Relaxed structures: KAsF4

Biaxial strain was applied to KAsF4 in the (001) plane. Positive strain is tensile. Indices refer to the conventional cell of the ordered crystal (C2). The atoms and the rest of the lattice relaxed, so that the only stress is the imposed one.

KAsF4 (C2), relaxed in r2SCAN+D3(BJ)-ATM:
{"group": "C2", "cell": {"a": 7.785, "b": 4.508, "c": 6.045, "beta": 109.47}, "sites": [["As", "2b", 0, 0.5145, 0.5], ["F", "4c", 0.1279, 0.4697, 0.8318], ["F", "4c", 0.1481, 0.2419, 0.4572], ["K", "2a", 0, 0.9881, 0]]}

KAsF4 (C2), -0.75% biaxial strain in the (001) plane, relaxed in r2SCAN (doubtful: two programs disagree under PBEsol):
{"group": "C2", "cell": {"a": 7.777, "b": 4.508, "c": 6.12, "beta": 109.08}, "sites": [["As", "2b", 0, 0.5138, 0.5], ["F", "4c", 0.1276, 0.4697, 0.8275], ["F", "4c", 0.1477, 0.2412, 0.456], ["K", "2a", 0, 0.9903, 0]]}

KAsF4 (C2), -0.75% biaxial strain in the (001) plane, relaxed in PBEsol (doubtful: two programs disagree under PBEsol):
{"group": "C2", "cell": {"a": 7.719, "b": 4.531, "c": 6.255, "beta": 109.57}, "sites": [["As", "2b", 0, 0.5099, 0.5], ["F", "4c", 0.1248, 0.4748, 0.8256], ["F", "4c", 0.1509, 0.2335, 0.4622], ["K", "2a", 0, 0.9994, 0]]}

KAsF4 (C2), -0.75% biaxial strain in the (001) plane, relaxed in r2SCAN+D3(BJ)-ATM:
{"group": "C2", "cell": {"a": 7.734, "b": 4.474, "c": 6.069, "beta": 108.86}, "sites": [["As", "2b", 0, 0.5156, 0.5], ["F", "4c", 0.1282, 0.4705, 0.8292], ["F", "4c", 0.1479, 0.2404, 0.4547], ["K", "2a", 0, 0.9884, 0]]}

KAsF4 (C2), +0.75% biaxial strain in the (001) plane, relaxed in r2SCAN (doubtful: two programs disagree under PBEsol):
{"group": "C2", "cell": {"a": 7.893, "b": 4.577, "c": 6.08, "beta": 110.53}, "sites": [["As", "2b", 0, 0.5116, 0.5], ["F", "4c", 0.127, 0.4681, 0.833], ["F", "4c", 0.1479, 0.2441, 0.4617], ["K", "2a", 0, 0.99, 0]]}

KAsF4 (C2), +0.75% biaxial strain in the (001) plane, relaxed in PBEsol (doubtful: two programs disagree under PBEsol):
{"group": "C2", "cell": {"a": 7.835, "b": 4.6, "c": 6.219, "beta": 110.57}, "sites": [["As", "2b", 0, 0.5072, 0.5], ["F", "4c", 0.1255, 0.4721, 0.8292], ["F", "4c", 0.1503, 0.2367, 0.4646], ["K", "2a", 0, 0.001, 0]]}

KAsF4 (C2), +0.75% biaxial strain in the (001) plane, relaxed in r2SCAN+D3(BJ)-ATM:
{"group": "C2", "cell": {"a": 7.849, "b": 4.541, "c": 6.027, "beta": 110.5}, "sites": [["As", "2b", 0, 0.5134, 0.5], ["F", "4c", 0.1273, 0.4691, 0.8356], ["F", "4c", 0.1486, 0.2433, 0.4616], ["K", "2a", 0, 0.9876, 0]]}

KAsF4 (C2), +1.5% biaxial strain in the (001) plane, relaxed in r2SCAN (doubtful: two programs disagree under PBEsol):
{"group": "C2", "cell": {"a": 7.952, "b": 4.611, "c": 6.062, "beta": 111.3}, "sites": [["As", "2b", 0, 0.5105, 0.5], ["F", "4c", 0.1268, 0.4672, 0.8359], ["F", "4c", 0.1481, 0.2455, 0.4647], ["K", "2a", 0, 0.9901, 0]]}

KAsF4 (C2), +1.5% biaxial strain in the (001) plane, relaxed in PBEsol (doubtful: two programs disagree under PBEsol):
{"group": "C2", "cell": {"a": 7.894, "b": 4.634, "c": 6.202, "beta": 111.07}, "sites": [["As", "2b", 0, 0.5059, 0.5], ["F", "4c", 0.126, 0.4707, 0.8309], ["F", "4c", 0.1499, 0.2381, 0.4656], ["K", "2a", 0, 0.0023, 0]]}

KAsF4 (C2), +1.5% biaxial strain in the (001) plane, relaxed in r2SCAN+D3(BJ)-ATM:
{"group": "C2", "cell": {"a": 7.907, "b": 4.575, "c": 6.008, "beta": 111.49}, "sites": [["As", "2b", 0, 0.5125, 0.5], ["F", "4c", 0.1266, 0.4684, 0.8393], ["F", "4c", 0.1493, 0.2448, 0.4664], ["K", "2a", 0, 0.9869, 0]]}

KAsF4 (C2), +1.5% biaxial strain in the (001) plane, other dimensions held, relaxed in r2SCAN (doubtful: two programs disagree under PBEsol):
{"group": "C2", "cell": {"a": 7.952, "b": 4.611, "c": 6.11, "beta": 110.07}, "sites": [["As", "2b", 0, 0.5095, 0.5], ["F", "4c", 0.1276, 0.4665, 0.8298], ["F", "4c", 0.1461, 0.245, 0.4583], ["K", "2a", 0, 0.9934, 0]]}

KAsF4 (C2), +1.5% biaxial strain in the (001) plane, other dimensions held, relaxed in PBEsol (doubtful: two programs disagree under PBEsol):
{"group": "C2", "cell": {"a": 7.894, "b": 4.634, "c": 6.248, "beta": 110.39}, "sites": [["As", "2b", 0, 0.5051, 0.5], ["F", "4c", 0.1263, 0.4703, 0.8269], ["F", "4c", 0.1488, 0.2376, 0.4623], ["K", "2a", 0, 0.0051, 0]]}

KAsF4 (C2), +1.5% biaxial strain in the (001) plane, other dimensions held, relaxed in r2SCAN+D3(BJ)-ATM:
{"group": "C2", "cell": {"a": 7.908, "b": 4.575, "c": 6.058, "beta": 109.91}, "sites": [["As", "2b", 0, 0.5114, 0.5], ["F", "4c", 0.1277, 0.4678, 0.832], ["F", "4c", 0.1467, 0.2444, 0.4579], ["K", "2a", 0, 0.9902, 0]]}
